Tetragonal La2PSb from first principles

La2PSb was modelled from La2AsSb (P4/mmm) by replacing As by P.

How was it computed?
We optimised the atoms and lattice with plane-wave r2SCAN in our DFT code, keeping the symmetry. For comparison we relaxed it with the hybrid HSE06 (our DFT code), PBEsol (our DFT code) and the machine-learned potential PET-OMat-S.

Computing times, on virtual CPUs of a shared Intel Xeon server
Method | k-points | One run
r2SCAN (our DFT code) | 9×9×6 | 35 s on 1 CPU
r2SCAN (VASP) | 9×9×6 | not given
PBEsol (our DFT code) | 9×9×6 | 24 s on 1 CPU
r2SCAN+rVV10 (our DFT code) | 9×9×6 | 30 s on 1 CPU
TM (VASP) | 9×9×6 | not given
HSE06 (our DFT code) | 7×7×5 | 60 s on 2 CPUs
PET-OMat-S | n/a | under 1 s on 1 CPU
One run is the wall time to compute the 4-atom cell from scratch, at fixed geometry with those k-points, plus any analysis of its bands, orbitals and charges, which differs between methods.

The formation energy's elemental references include orthorhombic P. HSE06 tends to make a metal's bands too wide and its moments too large, so a GGA is often nearer to measurement. The density of states is a broadened average over interpolated bands, and can be 20% or more from the value at the Fermi level itself.

Where are the atoms?
The crystal is tetragonal, P4/mmm (No. 123), with a = 4.478 Å, c = 6.341 Å. Its sites are P 1c (1/2, 1/2, 0); Sb 1b (0, 0, 1/2); La 1a (0, 0, 0), 1d (1/2, 1/2, 1/2).

What does the calculation predict?
Property | Method and value
Formation energy (eV/atom) | r2SCAN gives −1.587, HSE06 gives −1.565, PBEsol gives −1.318, PET-OMat-S gives −1.338
Volume per atom (Å³) | r2SCAN gives 31.79, HSE06 gives 31.36, PBEsol gives 30.27, PET-OMat-S gives 31.51
Bulk modulus (GPa) | HSE06 gives 64, PBEsol gives 65, PET-OMat-S gives 61
Density of states at E_F (states/eV per atom) | r2SCAN gives 0.05, HSE06 gives 0.05, PBEsol gives 0.12
Shear modulus (GPa) | HSE06 gives 40, PBEsol gives 38, PET-OMat-S gives 33
Debye temperature from elasticity (K) | HSE06 gives 279, PBEsol gives 268, PET-OMat-S gives 253
Highest phonon at Γ (cm⁻¹) | r2SCAN gives 160, HSE06 gives 163, PBEsol gives 168, PET-OMat-S gives 156

It has no band gap in r2SCAN. It has none in HSE06 either.

What is known of its stability?
At 0 K, r2SCAN finds no imaginary vibration at the zone centre.